Relaxed structures: CrN

In CrN, one Cr atom in 16 was replaced by Ti or Mn. All runs used one cell of 32 atoms, in which the atoms and the lattice relaxed.

CrN (I4/mmm), spin-polarized, relaxed in r2SCAN+rVV10:
{"group": "I4/mmm", "cell": {"a": 2.932, "c": 4.124}, "sites": [["Cr", "2a", 0, 0, 0], ["N", "2b", 0, 0, 0.5]]}

Ti substituting for Cr in CrN (I4/mmm), 1 in 16, spin-polarized, relaxed in r2SCAN:
{"group": "I-42m", "cell": {"a": 5.893, "c": 16.54}, "sites": [["Cr", "2a", 0, 0, 0], ["Cr", "4c", 0, 0.5, 0], ["Cr", "4d", 0, 0.5, 0.25], ["Cr", "4e", 0, 0, 0.2499], ["Cr", "8i", 0.2483, 0.2483, 0.8735], ["Cr", "8i", 0.2494, 0.2494, 0.6254], ["N", "4e", 0, 0, 0.1249], ["N", "4e", 0, 0, 0.375], ["N", "8h", 0, 0.5, 0.1249], ["N", "8i", 0.2497, 0.2497, 0.4996], ["N", "8i", 0.2498, 0.2498, 0.2497], ["Ti", "2b", 0, 0, 0.5]]}

Ti substituting for Cr in CrN (I4/mmm), 1 in 16, spin-polarized, relaxed in PBEsol:
{"group": "I-42m", "cell": {"a": 5.794, "c": 16.239}, "sites": [["Cr", "2a", 0, 0, 0], ["Cr", "4c", 0, 0.5, 0], ["Cr", "4d", 0, 0.5, 0.25], ["Cr", "4e", 0, 0, 0.25], ["Cr", "8i", 0.2479, 0.2479, 0.8726], ["Cr", "8i", 0.249, 0.249, 0.6246], ["N", "4e", 0, 0, 0.1249], ["N", "4e", 0, 0, 0.3733], ["N", "8h", 0, 0.5, 0.125], ["N", "8i", 0.2479, 0.2479, 0.9991], ["N", "8i", 0.2495, 0.2495, 0.2492], ["Ti", "2b", 0, 0, 0.5]]}

Ti substituting for Cr in CrN (I4/mmm), 1 in 16, spin-polarized, relaxed in r2SCAN+rVV10:
{"group": "I-42m", "cell": {"a": 5.879, "c": 16.505}, "sites": [["Cr", "2a", 0, 0, 0], ["Cr", "4c", 0, 0.5, 0], ["Cr", "4d", 0, 0.5, 0.25], ["Cr", "4e", 0, 0, 0.2499], ["Cr", "8i", 0.2484, 0.2484, 0.8733], ["Cr", "8i", 0.2495, 0.2495, 0.6252], ["N", "4e", 0, 0, 0.1248], ["N", "4e", 0, 0, 0.3749], ["N", "8h", 0, 0.5, 0.1249], ["N", "8i", 0.2498, 0.2498, 0.4996], ["N", "8i", 0.2498, 0.2498, 0.2496], ["Ti", "2b", 0, 0, 0.5]]}

Mn substituting for Cr in CrN (I4/mmm), 1 in 16, spin-polarized, relaxed in r2SCAN:
{"group": "I-42m", "cell": {"a": 5.884, "c": 16.501}, "sites": [["Cr", "2a", 0, 0, 0], ["Cr", "4c", 0, 0.5, 0], ["Cr", "4d", 0, 0.5, 0.25], ["Cr", "4e", 0, 0, 0.25], ["Cr", "8i", 0.2488, 0.2488, 0.8752], ["Cr", "8i", 0.2491, 0.2491, 0.6243], ["Mn", "2b", 0, 0, 0.5], ["N", "4e", 0, 0, 0.1257], ["N", "4e", 0, 0, 0.3763], ["N", "8h", 0, 0.5, 0.1249], ["N", "8i", 0.2494, 0.2494, 0.4997], ["N", "8i", 0.2498, 0.2498, 0.2499]]}

Mn substituting for Cr in CrN (I4/mmm), 1 in 16, spin-polarized, relaxed in PBEsol:
{"group": "I-42m", "cell": {"a": 5.782, "c": 16.18}, "sites": [["Cr", "2a", 0, 0, 0], ["Cr", "4c", 0, 0.5, 0], ["Cr", "4d", 0, 0.5, 0.25], ["Cr", "4e", 0, 0, 0.2496], ["Cr", "8i", 0.2491, 0.2491, 0.6247], ["Cr", "8i", 0.2495, 0.2495, 0.8748], ["Mn", "2b", 0, 0, 0.5], ["N", "4e", 0, 0, 0.1253], ["N", "4e", 0, 0, 0.3761], ["N", "8h", 0, 0.5, 0.125], ["N", "8i", 0.2487, 0.2487, 0.4996], ["N", "8i", 0.2495, 0.2495, 0.2499]]}

Mn substituting for Cr in CrN (I4/mmm), 1 in 16, spin-polarized, relaxed in r2SCAN+rVV10:
{"group": "I-42m", "cell": {"a": 5.87, "c": 16.467}, "sites": [["Cr", "2a", 0, 0, 0], ["Cr", "4c", 0, 0.5, 0], ["Cr", "4d", 0, 0.5, 0.25], ["Cr", "4e", 0, 0, 0.2498], ["Cr", "8i", 0.2493, 0.2493, 0.875], ["Cr", "8i", 0.2493, 0.2493, 0.6246], ["Mn", "2b", 0, 0, 0.5], ["N", "4e", 0, 0, 0.1255], ["N", "4e", 0, 0, 0.3762], ["N", "8h", 0, 0.5, 0.1249], ["N", "8i", 0.2493, 0.2493, 0.4997], ["N", "8i", 0.2498, 0.2498, 0.2499]]}
